Relaxed structures: RhAuPb4

In RhAuPb4, a fraction x of the Au atoms was replaced by Li. Every composition used one cell of 12 atoms with 2 of these sites, and the atoms and the lattice relaxed.

RhLiPb4 (I422), relaxed in PBEsol (Quantum ESPRESSO):
{"group": "I422", "cell": {"a": 6.846, "c": 5.698}, "sites": [["Li", "2a", 0, 0, 0], ["Pb", "8j", 0.1651, 0.3349, 0.75], ["Rh", "2b", 0, 0, 0.5]]}
